Relaxed structures: YSc5N6

In YSc5N6, one Sc atom in 10 (site 2 of 3) was replaced by Ti, Hf or Pb. All runs used one cell of 24 atoms, in which the atoms and the lattice relaxed.

Ti substituting for Sc (site 2 of 3) in YSc5N6 (Pmmm), 1 in 10, relaxed in r2SCAN (VASP):
24
Lattice="3.2042 -4.5718 0 3.2042 4.5718 0 -3.2042 0 9.6593" pbc="T T T"
Y 1.602 -2.286 0.006
N 1.602 -0.005 0.017
N 4.806 0.005 0.017
Y 1.602 2.286 0.002
Sc 0 0 1.674
Sc 3.204 0 1.674
N 3.253 -2.286 1.784
N 3.156 2.286 1.784
N 4.806 -0.067 3.242
N 1.602 0.067 3.242
Sc 1.602 -2.286 3.268
Ti 1.602 2.286 3.253
Sc 0 0 4.823
Sc 3.204 0 4.823
N 0.046 2.286 4.767
N 3.158 2.286 4.767
Sc 1.602 -2.286 6.4
N -1.602 0.008 6.409
N 1.602 -0.008 6.409
Sc 1.602 2.286 6.386
N 0 -2.286 7.935
N 0 2.286 7.935
Sc 0 0 7.988
Sc 3.204 0 7.988

Ti substituting for Sc (site 2 of 3) in YSc5N6 (Pmmm), 1 in 10, relaxed in PBEsol (VASP):
24
Lattice="3.1779 -4.5341 0 3.1779 4.5341 0 -3.1779 0 9.5806" pbc="T T T"
Y 1.589 -2.267 0.007
N 1.589 -0.004 0.019
N 4.767 0.004 0.019
Y 1.589 2.267 0.002
Sc 0 0 1.659
Sc 3.178 0 1.659
N 3.226 -2.267 1.769
N 3.13 2.267 1.769
Sc 1.589 -2.267 3.241
N 4.767 -0.066 3.216
N 1.589 0.066 3.216
Ti 1.589 2.267 3.228
N 0.045 2.267 4.729
N 3.133 2.267 4.729
Sc 0 0 4.784
Sc 3.178 0 4.784
Sc 1.589 -2.267 6.344
Sc 1.589 2.267 6.334
N -1.589 0.007 6.355
N 1.589 -0.007 6.355
N -0.001 -2.267 7.87
Sc 0 0 7.924
Sc 3.178 0 7.924
N 0.001 2.267 7.87

Hf substituting for Sc (site 2 of 3) in YSc5N6 (Pmmm), 1 in 10, relaxed in r2SCAN (VASP):
24
Lattice="3.2254 -4.5913 0 3.2254 4.5913 0 -3.2254 0 9.7177" pbc="T T T"
N 1.613 -0.002 0.014
N 4.838 0.002 0.014
Sc 0 0 1.657
Sc 3.225 0 1.657
N 3.246 -2.296 1.758
N 3.205 2.296 1.758
Sc 1.613 -2.296 3.282
N 1.613 0.046 3.263
N 4.838 -0.046 3.263
Hf 1.613 2.296 3.28
N 0.02 2.296 4.826
N 3.205 2.296 4.826
Sc 0 0 4.877
Sc 3.225 0 4.877
Sc 1.613 -2.296 6.443
N -1.613 0.005 6.455
N 1.613 -0.005 6.455
Sc 1.613 2.296 6.461
N -0.001 -2.296 7.983
Sc 0 0 8.038
Sc 3.225 0 8.038
N 0.001 2.296 7.983
Y 1.613 -2.296 9.691
Y 1.613 2.296 9.714

Hf substituting for Sc (site 2 of 3) in YSc5N6 (Pmmm), 1 in 10, relaxed in PBEsol (VASP):
24
Lattice="3.2003 -4.5543 0 3.2003 4.5543 0 -3.2003 0 9.6414" pbc="T T T"
N 1.6 -0.002 0.014
N 4.8 0.002 0.014
Sc 0 0 1.643
Sc 3.2 0 1.643
N 3.217 -2.277 1.74
N 3.183 2.277 1.74
N 1.6 0.039 3.238
N 4.8 -0.039 3.238
Sc 1.6 -2.277 3.256
Hf 1.6 2.277 3.255
Sc 0 0 4.839
Sc 3.2 0 4.839
N 0.016 2.277 4.793
N 3.184 2.277 4.793
Sc 1.6 -2.277 6.391
N -1.6 0.004 6.404
N 1.6 -0.004 6.404
Sc 1.6 2.277 6.409
N -0.001 -2.277 7.919
N 0.001 2.277 7.919
Sc 0 0 7.976
Sc 3.2 0 7.976
Y 1.6 -2.277 9.616
Y 1.6 2.277 9.637

Pb substituting for Sc (site 2 of 3) in YSc5N6 (Pmmm), 1 in 10, relaxed in r2SCAN (VASP):
24
Lattice="3.2589 -4.6281 0 3.2589 4.6281 0 -3.2589 0 9.7805" pbc="T T T"
N 1.629 0.009 0.015
N 4.888 -0.009 0.015
Sc 0 0 1.646
Sc 3.259 0 1.646
N 3.204 -2.314 1.684
N 3.314 2.314 1.684
Sc 1.629 -2.314 3.3
N 1.629 -0.093 3.281
N 4.888 0.093 3.281
Pb 1.629 2.314 3.293
N 0.052 -2.314 4.948
N 3.206 -2.314 4.948
Sc 0 0 4.923
Sc 3.259 0 4.923
Sc 1.629 -2.314 6.507
N -1.629 -0.014 6.501
N 1.629 0.014 6.501
Sc 1.629 2.314 6.511
N 0 -2.314 8.043
N 0 2.314 8.043
Sc 0 0 8.089
Sc 3.259 0 8.089
Y 1.629 -2.314 9.749
Y 1.629 2.314 9.749

Pb substituting for Sc (site 2 of 3) in YSc5N6 (Pmmm), 1 in 10, relaxed in PBEsol (VASP):
24
Lattice="3.2239 -4.591 0 3.2239 4.591 0 -3.2239 0 9.6903" pbc="T T T"
N 1.612 0.006 0.018
N 4.836 -0.006 0.018
Sc 0 0 1.626
Sc 3.224 0 1.626
N 3.177 -2.296 1.678
N 3.27 2.296 1.678
Sc 1.612 -2.296 3.271
N 1.612 -0.08 3.25
N 4.836 0.08 3.25
Pb 1.612 2.296 3.262
N 0.039 -2.296 4.892
N 3.185 -2.296 4.892
Sc 0 0 4.883
Sc 3.224 0 4.883
Sc 1.612 -2.296 6.446
N -1.612 -0.009 6.436
N 1.612 0.009 6.436
Sc 1.612 2.296 6.455
N 0 -2.296 7.966
Sc 0 0 8.018
Sc 3.224 0 8.018
N 0 2.296 7.966
Y 1.612 -2.296 9.653
Y 1.612 2.296 9.662
